Relaxed structures: MoCrSb4

Biaxial strain was applied to MoCrSb4 in the (001) plane. Positive strain is tensile. Indices refer to the conventional cell of the ordered crystal (P2/m). The atoms and the rest of the lattice relaxed, so that the only stress is the imposed one.

MoCrSb4 (P2/m), -0.5% biaxial strain in the (001) plane, spin-polarized, relaxed in PBEsol (VASP):
{"group": "P2/m", "cell": {"a": 6.043, "b": 3.204, "c": 6.922, "beta": 90.24}, "sites": [["Cr", "1a", 0, 0, 0], ["Mo", "1h", 0.5, 0.5, 0.5], ["Sb", "2m", 0.1821, 0, 0.356], ["Sb", "2n", 0.3147, 0.5, 0.862]]}

MoCrSb4 (P2/m), -1% biaxial strain in the (001) plane, spin-polarized, relaxed in PBEsol (VASP):
{"group": "P2/m", "cell": {"a": 6.013, "b": 3.188, "c": 6.949, "beta": 90.25}, "sites": [["Cr", "1a", 0, 0, 0], ["Mo", "1h", 0.5, 0.5, 0.5], ["Sb", "2m", 0.1811, 0, 0.3551], ["Sb", "2n", 0.3157, 0.5, 0.8612]]}

MoCrSb4 (P2/m), -1.5% biaxial strain in the (001) plane, spin-polarized, relaxed in PBEsol (VASP):
{"group": "P2/m", "cell": {"a": 5.983, "b": 3.172, "c": 6.972, "beta": 90.21}, "sites": [["Cr", "1a", 0, 0, 0], ["Mo", "1h", 0.5, 0.5, 0.5], ["Sb", "2m", 0.1803, 0, 0.3538], ["Sb", "2n", 0.3163, 0.5, 0.8606]]}

MoCrSb4 (P2/m), -1.5% biaxial strain in the (001) plane, other dimensions held, spin-polarized, relaxed in PBEsol (VASP):
{"group": "P2/m", "cell": {"a": 5.983, "b": 3.172, "c": 6.899, "beta": 90.29}, "sites": [["Cr", "1a", 0, 0, 0], ["Mo", "1h", 0.5, 0.5, 0.5], ["Sb", "2m", 0.1804, 0, 0.3541], ["Sb", "2n", 0.3146, 0.5, 0.8615]]}
